Relaxed structures: Cu2ZnAlSe4

One point defect at a time was put into Cu2ZnAlSe4: Zn vacancy; Zn-on-Se antisite; Se interstitial. The perfect cell has 32 atoms. Its lattice was held, and the atoms relaxed.

Cu2ZnAlSe4 (I-42m), relaxed in r2SCAN:
{"group": "I-42m", "cell": {"a": 5.518, "c": 11.345}, "sites": [["Al", "2b", 0, 0, 0.5], ["Cu", "4d", 0, 0.5, 0.25], ["Se", "8i", 0.2465, 0.2465, 0.6272], ["Zn", "2a", 0, 0, 0]]}

Cu2ZnAlSe4 (I-42m), relaxed in PBEsol:
{"group": "I-42m", "cell": {"a": 5.487, "c": 11.253}, "sites": [["Al", "2b", 0, 0, 0.5], ["Cu", "4d", 0, 0.5, 0.25], ["Se", "8i", 0.2479, 0.2479, 0.6288], ["Zn", "2a", 0, 0, 0]]}

A neutral Zn vacancy in Cu2ZnAlSe4 (I-42m), 32-atom cell, relaxed in r2SCAN:
{"group": "I-4m2", "cell": {"a": 7.804, "c": 22.69}, "sites": [["Al", "4e", 0, 0, 0.2512], ["Al", "4f", 0, 0.5, 0.0017], ["Cu", "16j", 0.2402, 0.2489, 0.1227], ["Se", "8i", 0, 0.2452, 0.0598], ["Se", "8i", 0, 0.2454, 0.8133], ["Se", "8i", 0, 0.2485, 0.3152], ["Se", "8i", 0, 0.2541, 0.564], ["Zn", "2b", 0, 0, 0.5], ["Zn", "2c", 0, 0.5, 0.25], ["Zn", "2d", 0, 0.5, 0.75]]}

A neutral Zn vacancy in Cu2ZnAlSe4 (I-42m), 32-atom cell, relaxed in PBEsol:
{"group": "I-4m2", "cell": {"a": 7.76, "c": 22.507}, "sites": [["Al", "4e", 0, 0, 0.2517], ["Al", "4f", 0, 0.5, 0.0026], ["Cu", "16j", 0.2398, 0.2484, 0.1224], ["Se", "8i", 0, 0.238, 0.0588], ["Se", "8i", 0, 0.2461, 0.8142], ["Se", "8i", 0, 0.2506, 0.3165], ["Se", "8i", 0, 0.2535, 0.5646], ["Zn", "2b", 0, 0, 0.5], ["Zn", "2c", 0, 0.5, 0.25], ["Zn", "2d", 0, 0.5, 0.75]]}

A neutral Zn-on-Se antisite in Cu2ZnAlSe4 (I-42m), 32-atom cell, relaxed in r2SCAN:
32
Lattice="5.5183 -5.5183 0 -5.5183 -5.5183 0 0 5.5183 -11.345" pbc="T T T"
Al 2.757 -2.757 -11.327
Zn -0.018 0.018 -11.284
Se 1.35 -4.108 -9.912
Se -1.411 -1.446 -9.868
Se 4.108 -1.35 -9.912
Se 1.446 1.411 -9.868
Cu -2.551 0.216 -8.704
Cu -0.216 2.551 -8.704
Cu 0.025 -2.745 -8.467
Cu 2.745 -0.025 -8.467
Zn -4.272 -1.246 -7.662
Se -1.339 -4.179 -7.126
Se 1.366 -1.366 -7.086
Se -1.376 1.376 -7.03
Al 0.025 -5.543 -5.689
Al 0.02 -0.02 -5.666
Zn 2.729 -2.729 -5.603
Zn -2.448 -3.07 -5.345
Se -1.332 -6.861 -4.233
Se 1.343 -4.186 -4.233
Se -4.214 -4.148 -4.188
Se -1.371 -1.305 -4.188
Cu -0.018 -8.227 -2.775
Cu -2.747 -5.498 -2.828
Cu 2.709 -5.5 -2.775
Cu -0.021 -2.772 -2.828
Se 1.401 -1.401 -1.473
Se 1.38 -6.898 -1.376
Se -1.399 -4.12 -1.406
Se 4.103 -4.103 -1.434
Al 2.743 -2.743 -0.015
Zn 0.002 -0.002 -0.048

A neutral Zn-on-Se antisite in Cu2ZnAlSe4 (I-42m), 32-atom cell, relaxed in PBEsol:
32
Lattice="5.4874 -5.4874 0 -5.4874 -5.4874 0 0 5.4874 -11.2535" pbc="T T T"
Al 2.742 -2.742 -11.231
Zn -0.026 0.026 -11.181
Se 1.333 -4.096 -9.819
Se -1.4 -1.435 -9.769
Se 4.096 -1.333 -9.819
Se 1.435 1.4 -9.769
Cu -2.536 0.222 -8.624
Cu -0.222 2.536 -8.624
Cu 0.026 -2.734 -8.403
Cu 2.734 -0.026 -8.403
Zn -4.176 -1.311 -7.578
Se -1.329 -4.159 -7.091
Se 1.366 -1.366 -7.047
Se -1.381 1.381 -6.97
Al 0.041 -5.528 -5.656
Al 0.021 -0.021 -5.617
Zn 2.706 -2.706 -5.542
Zn -2.463 -3.024 -5.35
Se -1.331 -6.822 -4.177
Se 1.334 -4.156 -4.177
Se -4.187 -4.107 -4.139
Se -1.38 -1.3 -4.139
Cu -0.018 -8.177 -2.752
Cu -2.733 -5.454 -2.818
Cu 2.69 -5.47 -2.752
Cu -0.034 -2.754 -2.818
Se 1.385 -1.385 -1.497
Se 1.359 -6.847 -1.372
Se -1.385 -4.102 -1.412
Se 4.088 -4.088 -1.439
Zn 0.008 -0.008 -0.053
Al 2.724 -2.724 -0.022

A neutral Se interstitial in Cu2ZnAlSe4 (I-42m), 32-atom cell, relaxed in r2SCAN:
33
Lattice="5.5183 -5.5183 0 -5.5183 -5.5183 0 0 5.5183 -11.345" pbc="T T T"
Al 2.566 2.811 -11.341
Se 3.925 -1.128 -10.175
Se 1.807 0.737 -10.236
Se 1.377 -4.069 -10.003
Se -1.458 -1.453 -9.95
Se 0.366 2.745 -9.863
Cu -2.733 0.082 -8.707
Cu -0.023 -2.769 -8.591
Cu 2.831 -0.101 -8.244
Cu 0.12 2.786 -7.544
Se -1.336 -4.105 -7.106
Se 1.285 -1.429 -7.112
Se -3.959 -1.096 -6.978
Se -1.473 1.268 -7.037
Al -0.027 -0.053 -5.664
Al 0 -5.42 -5.629
Zn -2.725 -2.738 -5.65
Zn 2.701 -2.746 -5.647
Se -1.393 -6.827 -4.312
Se -4.158 -4.177 -4.316
Se 1.337 -4.101 -4.17
Se -1.364 -1.358 -4.186
Cu -0.06 -8.312 -3.041
Cu -2.742 -5.468 -2.899
Cu 2.765 -5.478 -2.851
Cu -0.017 -2.722 -2.798
Se 1.383 -7.031 -1.671
Se 4.018 -3.929 -1.567
Se -1.364 -4.157 -1.461
Se 1.366 -1.281 -1.528
Zn -0.038 -10.809 -0.231
Zn -0.074 -5.789 -0.19
Al -2.803 -2.772 -0.146

A neutral Se interstitial in Cu2ZnAlSe4 (I-42m), 32-atom cell, relaxed in PBEsol:
33
Lattice="5.4874 -5.4874 0 -5.4874 -5.4874 0 0 5.4874 -11.2535" pbc="T T T"
Al 2.506 2.798 -11.231
Se 3.906 -1.103 -10.061
Se 1.828 0.675 -10.128
Se 1.361 -4.047 -9.91
Se -1.453 -1.446 -9.858
Se 0.321 2.68 -9.85
Cu -2.705 0.098 -8.649
Cu -0.03 -2.753 -8.529
Cu 2.817 -0.105 -8.118
Cu 0.138 2.779 -7.53
Se -1.325 -4.064 -7.051
Se 1.272 -1.448 -7.058
Se -3.914 -1.08 -6.956
Se -1.462 1.279 -7.009
Al 0.007 -5.398 -5.585
Zn -2.718 -2.71 -5.612
Zn 2.692 -2.741 -5.6
Al -0.028 -0.045 -5.621
Se -1.394 -6.795 -4.26
Se -4.128 -4.139 -4.266
Se 1.339 -4.075 -4.113
Se -1.367 -1.35 -4.135
Cu -0.07 -8.27 -3.012
Cu -2.719 -5.423 -2.88
Cu 2.751 -5.448 -2.818
Cu -0.017 -2.701 -2.776
Se 1.374 -6.993 -1.676
Se 3.979 -3.9 -1.552
Se -1.334 -4.145 -1.462
Se 1.349 -1.246 -1.538
Zn -0.048 -10.743 -0.226
Zn -0.059 -5.767 -0.174
Al -2.771 -2.754 -0.14
